Computed properties of Co3NiGeSi3 (Pm)

Co3NiGeSi3 was built from Pt3NiGeSi3 (Pm; itself made from PtSi by substitution) by replacing Pt by Co.

We optimised the atoms and lattice with plane-wave PBEsol in VASP, keeping the symmetry. We then ran r2SCAN (VASP) on the result. For comparison we relaxed it with the machine-learned potential PET-OMat-S.

Computing times, on virtual CPUs of a shared server
Method | k-points | One run
PBEsol (VASP) | 6×10×6 | 2.9 min on 2 CPUs
r2SCAN (VASP) | 6×10×6 | 5.8 min on 4 CPUs
PET-OMat-S | n/a | under 1 s on 1 CPU
One run is the wall time to compute the 8-atom cell from scratch, at fixed geometry with those k-points, plus any analysis of its bands, orbitals and charges, which differs between methods.

The density of states is a broadened average over interpolated bands, and can be 20% or more from the value at the Fermi level itself. The properties listed below are for a state with no moment on Co or Ni.

The crystal is monoclinic (Pm). Its primitive cell in JSON:
{"lattice_angstrom": [[-0.0162, 0.0, -5.2103], [0.0, -3.093, 0.0], [-5.8711, 0.0, -0.0078]], "species": ["Si", "Si", "Si", "Ni", "Ge", "Co", "Co", "Co"], "fractional": [[0.3149, 0.5, 0.9329], [0.1899, 0.0, 0.4279], [0.8072, 0.5, 0.5646], [0.0089, 0.0, 0.7989], [0.687, 0.0, 0.0708], [0.5017, 0.0, 0.694], [0.4898, 0.5, 0.3086], [0.0005, 0.5, 0.2022]]}

Property | Method and value
Formation energy (eV/atom) | PBEsol gives −0.536, PET-OMat-S gives −0.428
Volume per atom (Å³) | PBEsol gives 11.83, PET-OMat-S gives 12.23
Bulk modulus (GPa) | PET-OMat-S gives 172
Density of states at E_F (states/eV per atom) | PBEsol gives 0.44, r2SCAN gives 0.36

It has no band gap in PBEsol, and the states at the Fermi level are mainly Co d.

At 0 K, PET-OMat-S finds no imaginary vibration in a supercell of 32 atoms.